Relaxed structures: SnGe15

In SnGe15, one Ge atom in 30 (site 9 of 15) was replaced by B or P. All runs used one cell of 32 atoms, in which the atoms and the lattice relaxed.

SnGe15 (Cm), relaxed in PBE:
{"group": "Cm", "cell": {"a": 15.27, "b": 4.099, "c": 14.206, "beta": 117.66}, "sites": [["Ge", "2a", 0.0259, 0.5, 0.5949], ["Ge", "2a", 0.0317, 0, 0.3493], ["Ge", "2a", 0.0332, 0.5, 0.1014], ["Ge", "2a", 0.035, 0, 0.8512], ["Ge", "2a", 0.21, 0.5, 0.6794], ["Ge", "2a", 0.2188, 0, 0.4407], ["Ge", "2a", 0.2192, 0, 0.9506], ["Ge", "2a", 0.2193, 0.5, 0.1954], ["Ge", "2a", 0.2802, 0.5, 0.5535], ["Ge", "2a", 0.2811, 0, 0.307], ["Ge", "2a", 0.2824, 0.5, 0.0624], ["Ge", "2a", 0.467, 0, 0.3989], ["Ge", "2a", 0.4674, 0.5, 0.6515], ["Ge", "2a", 0.4692, 0.5, 0.1518], ["Ge", "2a", 0.4775, 0, 0.9058], ["Sn", "2a", 0.2819, 0, 0.8063]]}

B substituting for Ge (site 9 of 15) in SnGe15 (Cm), 1 in 30, relaxed in PBE:
32
Lattice="-7.5554 2.0181 -0.0076 -0.0005 8.0704 0.0052 -1.0479 -2.0256 -12.4701" pbc="T T T"
Ge -4.716 1.993 -11.735
Ge -4.769 6.06 -11.63
Ge -1.189 -0.007 -11.204
Ge -1.219 4.03 -11.193
Ge -2.497 1.999 -10.551
Ge -2.502 6.057 -10.534
Ge -6.541 2.014 -10.05
Ge -6.615 6.045 -9.95
Ge -6.344 3.993 -8.576
Ge -6.408 8.1 -8.584
Ge -2.769 1.976 -8.057
Ge -2.785 6.083 -8.049
Ge -4.174 -0.004 -7.519
Ge -4.088 4.026 -7.489
Ge -8.117 3.8 -6.808
Ge -0.594 6.28 -6.793
B -7.961 2.007 -5.583
Ge -7.97 6.053 -5.59
Ge -4.58 3.988 -5.054
Ge -4.482 8.122 -5.059
Ge -6.038 1.996 -4.519
Ge -5.764 6.076 -4.364
Ge -2.08 0.018 -4.256
Ge -2.33 4.012 -4.01
Sn -2.052 6.121 -2.469
Sn -2.012 1.939 -2.446
Ge -6.086 2.009 -1.966
Ge -6.062 6.064 -1.874
Ge -7.278 4.027 -1.184
Ge -7.314 8.078 -1.183
Ge -3.953 1.982 -0.674
Ge -3.927 6.089 -0.617

P substituting for Ge (site 9 of 15) in SnGe15 (Cm), 1 in 30, relaxed in PBE:
32
Lattice="-7.6074 2.0622 -0.0074 -0.0027 8.2391 -0.0016 -1.0512 -2.0569 -12.5209" pbc="T T T"
Ge -4.755 2.057 -11.777
Ge -4.787 6.19 -11.71
Ge -1.214 0.004 -11.251
Ge -1.225 4.122 -11.244
Ge -2.508 2.059 -10.624
Ge -2.507 6.186 -10.622
Ge -6.596 2.066 -10.101
Ge -6.638 6.182 -10.032
Ge -6.376 4.096 -8.672
Ge -6.403 8.271 -8.678
Ge -2.848 2.052 -8.14
Ge -2.857 6.196 -8.144
Ge -4.167 0.005 -7.558
Ge -4.139 4.122 -7.536
Ge -0.6 2.049 -6.964
Ge -0.614 6.197 -6.962
P -8.026 2.063 -5.62
Ge -8.035 6.187 -5.561
Ge -4.606 4.133 -5.096
Ge -4.569 8.232 -5.113
Ge -5.849 2.056 -4.401
Ge -5.818 6.189 -4.357
Ge -2.272 0.007 -4.059
Ge -2.358 4.11 -4.007
Sn -2.036 6.18 -2.452
Sn -2.024 2.057 -2.441
Ge -6.13 2.056 -1.876
Ge -6.085 6.187 -1.859
Ge -7.315 4.131 -1.185
Ge -7.33 8.23 -1.183
Ge -3.957 2.034 -0.641
Ge -3.933 6.206 -0.612
